Nb3VCN2 (Immm)

This crystal was derived from Nb3MoCN2 (Immm; itself made from Nb4N3 by substitution) by replacing Mo by V.

Our DFT code relaxed the cell in r2SCAN, with our DFT code's soft PAW datasets, plane waves to 500 eV, Gaussian smearing of 0.1 eV. A copy was also relaxed with the hybrid HSE06 (our DFT code).

Computing times, on virtual CPUs of a shared AMD EPYC server
Method | k-points | One run
r2SCAN (our DFT code) | 12×12×12 | 1.8 min on 1 CPU
r2SCAN+rVV10 (our DFT code) | 12×12×12 | 58 s on 1 CPU
HSE06 (our DFT code) | 10×10×10 | 40 s on 8 CPUs
HSE03 (our DFT code) | 10×10×10 | 40 s on 8 CPUs
One run is the wall time to compute the 7-atom cell from scratch, at fixed geometry with those k-points, plus any analysis of its bands, orbitals and charges, which differs between methods.

The formation energy's elemental references include diamond-cubic C. The resistivity is only the part that phonons cause in a perfect, ordered crystal, by the Boltzmann equation with harmonic phonons and no thermal expansion. In tests, half of 74 compounds measured 1.1 to 2 times r2SCAN's value, or 1.2 to 2.1 times PBEsol's, in part from their defects. A quarter measured more, carbides often several times as much, and a few about a third less than was computed. With a mean free path under about 3 nm a real metal's resistivity begins to saturate. That is left out, and may be why PBEsol puts titanium's and vanadium's about 25% high. Vanadium's is 60% high in r2SCAN, which makes its coupling too strong. The mean over directions is the inverse of the mean conductivity, and is near a polycrystal's value. HSE06 tends to make a metal's bands too wide and its moments too large, so a GGA is often nearer to measurement.

Method | Formation energy (eV/atom) | Volume per atom (Å³) | Resistivity from phonons at 300 K (mean over directions), in μΩ cm
r2SCAN | −0.945 | 11.54 | 47.4
HSE06 | −0.922 | 11.32 | n/a

It has no band gap in r2SCAN, and the states at the Fermi level are mainly Nb d and V d. It has none in HSE06 or HSE03 either. VdW-DF2 in the program VASP disagrees on the volume per atom, giving 12.35 Å³.

At 0 K, r2SCAN finds no imaginary vibration in a supercell of 448 atoms, though the machine-learned potential MACE-MPA-0 finds a vibration that is very soft or unstable.

The crystal is orthorhombic (Immm). Its primitive cell in POSCAR format:
Nb3VCN2
1.0
-2.1695 2.1995 4.234
2.1695 -2.1995 4.234
2.1695 2.1995 -4.234
C N Nb V
1 2 3 1
Direct
0 0 0
0.7577 0.2577 0.5
0.2423 0.7423 0.5
0.5 0 0.5
0.7539 0.7539 0
0.2461 0.2461 0
0 0.5 0.5